PrVNbO6 (C2)

The starting structure is that of LaTiTaO6 (C2), with La replaced by Pr, Ti replaced by V, and Ta replaced by Nb.

VASP relaxed the atoms and the lattice in PBE+U, with PBE PAW potentials (O, V_pv, Nb_pv, Pr_3), a 520 eV cutoff, Gaussian smearing of 0.05 eV, U = 3.25 eV on V d and 4×4×5 k-points along the computed cell's own vectors. r2SCAN was run once at that geometry, with no U, from the same starting spins. The spins are collinear and spin–orbit coupling is left out, so no moment has an orbital part. An atom's moment is the part within a sphere round it, so the atoms' moments needn't add up to the cell's. In a test, such moments on V to Ni lay typically 0.2 to 0.4 μB from measured ordered moments. In a test, a search of spin orders like the one below ended with antiparallel spins for three in four known antiferromagnets, and with parallel ones for seven in eight ferromagnets.

Computing times, on virtual CPUs of a shared Intel Xeon server
Method | k-points | Work | Runs | Total CPU time
PBE+U (VASP) | 4×4×5 | 1 cell of 18 atoms, relaxed | 3 | 98 min
r2SCAN (VASP) | 4×4×5 | 1 cell of 18 atoms, fixed geometry | 1 | 58 min
A total includes any relaxation, mostly from another method's geometry, and further runs for band edges, spin states, other properties or references, whose cells and meshes can differ.

The 4f electrons of Pr are frozen in the core, as in Pr³⁺, so no computed moment includes theirs. By Hund's rules the free ion has 3.2 μB, from spin and orbit together, and a crystal's field can lower that. The PBE+U formation energy is against the pure elements, each relaxed by the same method but with no U on V. It includes the fitted corrections of Wang et al. (2021) that the Materials Project uses: −0.687 eV for each O and −1.700 eV for each V. In a test on known compounds, such values lay typically 0.05 eV per atom from measured enthalpies, and over 0.18 in one case of ten. It doesn't show whether the crystal is stable against other compounds.

The crystal is monoclinic (C2). Its 18-atom cell in fractional coordinates:
a, b, c = 7.113, 7.113, 5.32 Å; α, β, γ = 109.3°, 109.3°, 76.93°
O 0.8822 0.4122 0.2796
O 0.5878 0.1178 0.7204
O 0.1188 0.608 0.2237
O 0.392 0.8812 0.7763
O 0.1057 0.1829 0.9003
O 0.8171 0.8943 0.0997
O 0.8978 0.8265 0.5993
O 0.1735 0.1022 0.4007
O 0.4543 0.2729 0.2158
O 0.7271 0.5457 0.7842
O 0.5525 0.7247 0.2823
O 0.2753 0.4475 0.7177
V 0.3444 0.1764 0.7854
V 0.8236 0.6556 0.2146
Nb 0.6438 0.7951 0.6892
Nb 0.2049 0.3562 0.3108
Pr 0.8135 0.1865 0.5
Pr 0.1857 0.8143 0

Spin moments in μB, without the 4f electrons of Pr, in the same order of atoms:
PBE+U: −0.05 −0.05 0.00 0.00 −0.02 −0.02 0.00 0.00 0.00 0.00 0.00 0.00 1.01 1.01 0.02 0.02 0.00 0.01
r2SCAN: −0.06 −0.06 0.00 0.00 −0.02 −0.02 0.00 0.00 0.00 0.00 0.01 0.01 0.98 0.98 0.03 0.03 0.00 0.01

Property | Method and value
Net spin moment of the 18-atom cell, without the 4f electrons of Pr | PBE+U gives 2.00 μB, r2SCAN gives 1.99 μB
Formation energy | PBE+U gives −3.145 eV/atom
Volume | PBE+U gives 13.21 Å³ per atom

In PBE+U the state given has parallel spins, and a gap at the computed k-points. Its spins started with sizes of 3 μB on V and 0.6 μB on Nb. The crystal was first relaxed from a start with parallel spins, and one other pattern of signs was then tried at that geometry. The first state is the one given. The other had antiparallel spins that cancel, and lay within 1 meV per atom of V of it, above or below. So small a difference leaves the true order open. The relaxation kept the symmetry of the atoms and their starting spins. Any distortions of under 0.02 Å were then averaged out.